Relaxed structures: ZrGa2

Films of ZrGa2 with (010) faces were cut to different thicknesses. Each has the bulk's composition, and bare surfaces. The in-plane lattice was held at the bulk's, and all atoms relaxed.

ZrGa2 (Cmmm), relaxed in PBE (GPAW):
{"group": "Cmmm", "cell": {"a": 4.015, "b": 12.982, "c": 4.147}, "sites": [["Ga", "2b", 0, 0.5, 0], ["Ga", "2d", 0, 0, 0.5], ["Ga", "4i", 0, 0.1776, 0], ["Zr", "4j", 0, 0.3502, 0.5]]}

The (010) surface of ZrGa2 (Cmmm), 6.5 Å film, relaxed in PBE (GPAW):
6
Lattice="4.1466 0 0 0 4.0154 0 0 0 17.6141" pbc="T T F"
Ga 0 2.008 6.551
Zr 2.073 0 6.89
Ga 0 0 8.807
Ga 2.073 2.008 8.807
Zr 2.073 0 10.724
Ga 0 2.008 11.063

The (010) surface of ZrGa2 (Cmmm), 13.0 Å film, relaxed in PBE (GPAW):
12
Lattice="4.1466 0 0 0 4.0154 0 0 0 24.1068" pbc="T T F"
Ga 0 2.008 6.556
Zr 2.073 0 6.913
Ga 0 0 8.809
Ga 2.073 2.008 8.809
Zr 2.073 0 10.78
Ga 0 2.008 11.088
Ga 0 0 13.019
Zr 2.073 2.008 13.327
Ga 2.073 0 15.298
Ga 0 2.008 15.298
Zr 2.073 2.008 17.193
Ga 0 0 17.551

The (010) surface of ZrGa2 (Cmmm), 19.5 Å film, relaxed in PBE (GPAW):
18
Lattice="4.1466 0 0 0 4.0154 0 0 0 30.5995" pbc="T T F"
Ga 0 2.008 6.547
Zr 2.073 0 6.897
Ga 0 0 8.802
Ga 2.073 2.008 8.8
Zr 2.073 0 10.762
Ga 0 2.008 11.105
Ga 0 0 12.996
Zr 2.073 2.008 13.355
Ga 2.073 0 15.3
Ga 0 2.008 15.3
Zr 2.073 2.008 17.244
Ga 0 0 17.604
Ga 0 2.008 19.494
Zr 2.073 0 19.838
Ga 0 0 21.798
Ga 2.073 2.008 21.799
Zr 2.073 0 23.703
Ga 0 2.008 24.053
